Relaxed structures: Ag2CuPTe4

In Ag2CuPTe4, one Ag atom in 8 (site 2 of 2) was replaced by Pd, Cd or Au. All runs used one cell of 32 atoms, in which the atoms and the lattice relaxed.

Ag2CuPTe4 (I-4), relaxed in r2SCAN+D3(BJ):
{"group": "I-4", "cell": {"a": 6.273, "c": 11.44}, "sites": [["Ag", "2a", 0, 0, 0], ["Ag", "2c", 0, 0.5, 0.25], ["Cu", "2b", 0, 0, 0.5], ["P", "2d", 0, 0.5, 0.75], ["Te", "8g", 0.2163, 0.7438, 0.6224]]}

Ag2CuPTe4 (I-4), relaxed in HSEsol:
{"group": "I-4", "cell": {"a": 6.214, "c": 11.512}, "sites": [["Ag", "2a", 0, 0, 0], ["Ag", "2c", 0, 0.5, 0.25], ["Cu", "2b", 0, 0, 0.5], ["P", "2d", 0, 0.5, 0.75], ["Te", "8g", 0.2162, 0.7409, 0.6235]]}

Pd substituting for Ag (site 2 of 2) in Ag2CuPTe4 (I-4), 1 in 8, relaxed in r2SCAN:
{"group": "I-4", "cell": {"a": 8.916, "c": 22.866}, "sites": [["Ag", "2b", 0, 0, 0.5], ["Ag", "2c", 0, 0.5, 0.25], ["Ag", "2d", 0, 0.5, 0.75], ["Ag", "8g", 0.2419, 0.248, 0.8764], ["Cu", "8g", 0.2437, 0.7508, 0.8767], ["P", "4e", 0, 0, 0.2516], ["P", "4f", 0, 0.5, 0.0017], ["Pd", "2a", 0, 0, 0], ["Te", "8g", 0.013, 0.7297, 0.4348], ["Te", "8g", 0.0132, 0.233, 0.6841], ["Te", "8g", 0.0145, 0.7398, 0.9424], ["Te", "8g", 0.0146, 0.2287, 0.1868]]}

Pd substituting for Ag (site 2 of 2) in Ag2CuPTe4 (I-4), 1 in 8, relaxed in PBEsol:
{"group": "I-4", "cell": {"a": 8.726, "c": 23.158}, "sites": [["Ag", "2b", 0, 0, 0.5], ["Ag", "2c", 0, 0.5, 0.25], ["Ag", "2d", 0, 0.5, 0.75], ["Ag", "8g", 0.2456, 0.2488, 0.8761], ["Cu", "8g", 0.2448, 0.7521, 0.8764], ["P", "4e", 0, 0, 0.2515], ["P", "4f", 0, 0.5, 0.0006], ["Pd", "2a", 0, 0, 0], ["Te", "8g", 0.0124, 0.7461, 0.9402], ["Te", "8g", 0.0129, 0.2339, 0.1864], ["Te", "8g", 0.0132, 0.7344, 0.4355], ["Te", "8g", 0.0132, 0.238, 0.684]]}

Pd substituting for Ag (site 2 of 2) in Ag2CuPTe4 (I-4), 1 in 8, relaxed in r2SCAN+D3(BJ):
{"group": "I-4", "cell": {"a": 8.881, "c": 22.582}, "sites": [["Ag", "2b", 0, 0, 0.5], ["Ag", "2c", 0, 0.5, 0.25], ["Ag", "2d", 0, 0.5, 0.75], ["Ag", "8g", 0.2419, 0.2479, 0.8764], ["Cu", "8g", 0.244, 0.7505, 0.8766], ["P", "4e", 0, 0, 0.2516], ["P", "4f", 0, 0.5, 0.0018], ["Pd", "2a", 0, 0, 0], ["Te", "8g", 0.0128, 0.2334, 0.684], ["Te", "8g", 0.0129, 0.7304, 0.4346], ["Te", "8g", 0.0145, 0.2293, 0.1867], ["Te", "8g", 0.0147, 0.7393, 0.9423]]}

Cd substituting for Ag (site 2 of 2) in Ag2CuPTe4 (I-4), 1 in 8, relaxed in r2SCAN:
{"group": "I-4", "cell": {"a": 8.931, "c": 23.341}, "sites": [["Ag", "2b", 0, 0, 0.5], ["Ag", "2c", 0, 0.5, 0.25], ["Ag", "2d", 0, 0.5, 0.75], ["Ag", "8g", 0.2478, 0.251, 0.3734], ["Cd", "2a", 0, 0, 0], ["Cu", "8g", 0.2485, 0.7487, 0.3736], ["P", "4e", 0, 0, 0.2503], ["P", "4f", 0, 0.5, 0.0023], ["Te", "8g", 0.0134, 0.7295, 0.9338], ["Te", "8g", 0.0137, 0.231, 0.1874], ["Te", "8g", 0.0138, 0.2308, 0.6868], ["Te", "8g", 0.0139, 0.7327, 0.4353]]}

Cd substituting for Ag (site 2 of 2) in Ag2CuPTe4 (I-4), 1 in 8, relaxed in PBEsol:
{"group": "I-4", "cell": {"a": 8.812, "c": 23.185}, "sites": [["Ag", "2b", 0, 0, 0.5], ["Ag", "2c", 0, 0.5, 0.25], ["Ag", "2d", 0, 0.5, 0.75], ["Ag", "8g", 0.2477, 0.251, 0.3735], ["Cd", "2a", 0, 0, 0], ["Cu", "8g", 0.2479, 0.7499, 0.3737], ["P", "4e", 0, 0, 0.25], ["P", "4f", 0, 0.5, 0.0024], ["Te", "8g", 0.0125, 0.2346, 0.6866], ["Te", "8g", 0.0126, 0.73, 0.9331], ["Te", "8g", 0.0129, 0.7373, 0.435], ["Te", "8g", 0.0133, 0.235, 0.1865]]}

Cd substituting for Ag (site 2 of 2) in Ag2CuPTe4 (I-4), 1 in 8, relaxed in r2SCAN+D3(BJ):
{"group": "I-4", "cell": {"a": 8.883, "c": 23.104}, "sites": [["Ag", "2b", 0, 0, 0.5], ["Ag", "2c", 0, 0.5, 0.25], ["Ag", "2d", 0, 0.5, 0.75], ["Ag", "8g", 0.2476, 0.2511, 0.3734], ["Cd", "2a", 0, 0, 0], ["Cu", "8g", 0.2485, 0.7488, 0.3736], ["P", "4e", 0, 0, 0.2503], ["P", "4f", 0, 0.5, 0.0022], ["Te", "8g", 0.0132, 0.7298, 0.9337], ["Te", "8g", 0.0136, 0.2314, 0.6867], ["Te", "8g", 0.0137, 0.2315, 0.1873], ["Te", "8g", 0.0139, 0.7332, 0.4353]]}

Au substituting for Ag (site 2 of 2) in Ag2CuPTe4 (I-4), 1 in 8, relaxed in r2SCAN:
{"group": "I-4", "cell": {"a": 8.89, "c": 23.199}, "sites": [["Ag", "2b", 0, 0, 0.5], ["Ag", "2c", 0, 0.5, 0.25], ["Ag", "2d", 0, 0.5, 0.75], ["Ag", "8g", 0.2498, 0.7501, 0.1251], ["Au", "2a", 0, 0, 0], ["Cu", "8g", 0.2477, 0.7508, 0.8755], ["P", "4e", 0, 0, 0.2504], ["P", "4f", 0, 0.5, 0.0004], ["Te", "8g", 0.0126, 0.7344, 0.9373], ["Te", "8g", 0.0138, 0.2297, 0.1866], ["Te", "8g", 0.0143, 0.2308, 0.6858], ["Te", "8g", 0.0144, 0.7298, 0.4361]]}

Au substituting for Ag (site 2 of 2) in Ag2CuPTe4 (I-4), 1 in 8, relaxed in PBEsol:
{"group": "I-4", "cell": {"a": 8.761, "c": 23.129}, "sites": [["Ag", "2b", 0, 0, 0.5], ["Ag", "2c", 0, 0.5, 0.25], ["Ag", "2d", 0, 0.5, 0.75], ["Ag", "8g", 0.2494, 0.2501, 0.375], ["Au", "2a", 0, 0, 0], ["Cu", "8g", 0.248, 0.751, 0.8753], ["P", "4e", 0, 0, 0.2504], ["P", "4f", 0, 0.5, 0.0002], ["Te", "8g", 0.0117, 0.7379, 0.9365], ["Te", "8g", 0.0127, 0.2341, 0.1861], ["Te", "8g", 0.0135, 0.2351, 0.6854], ["Te", "8g", 0.0139, 0.7339, 0.4359]]}

Au substituting for Ag (site 2 of 2) in Ag2CuPTe4 (I-4), 1 in 8, relaxed in r2SCAN+D3(BJ):
{"group": "I-4", "cell": {"a": 8.841, "c": 22.976}, "sites": [["Ag", "2b", 0, 0, 0.5], ["Ag", "2c", 0, 0.5, 0.25], ["Ag", "2d", 0, 0.5, 0.75], ["Ag", "8g", 0.2498, 0.2501, 0.375], ["Au", "2a", 0, 0, 0], ["Cu", "8g", 0.2477, 0.7508, 0.8754], ["P", "4e", 0, 0, 0.2504], ["P", "4f", 0, 0.5, 0.0004], ["Te", "8g", 0.0124, 0.7347, 0.9371], ["Te", "8g", 0.0136, 0.2303, 0.1865], ["Te", "8g", 0.0142, 0.2314, 0.6858], ["Te", "8g", 0.0145, 0.7304, 0.4361]]}

Au substituting for Ag (site 2 of 2) in Ag2CuPTe4 (I-4), 1 in 8, relaxed in HSEsol:
{"group": "I-4", "cell": {"a": 8.744, "c": 23.169}, "sites": [["Ag", "2b", 0, 0, 0.5], ["Ag", "2c", 0, 0.5, 0.25], ["Ag", "2d", 0, 0.5, 0.75], ["Ag", "8g", 0.2498, 0.2501, 0.3749], ["Au", "2a", 0, 0, 0], ["Cu", "8g", 0.2481, 0.7506, 0.8754], ["P", "4e", 0, 0, 0.2503], ["P", "4f", 0, 0.5, 0.0003], ["Te", "8g", 0.0112, 0.7327, 0.9377], ["Te", "8g", 0.0124, 0.2288, 0.187], ["Te", "8g", 0.0128, 0.2293, 0.6866], ["Te", "8g", 0.013, 0.729, 0.4367]]}
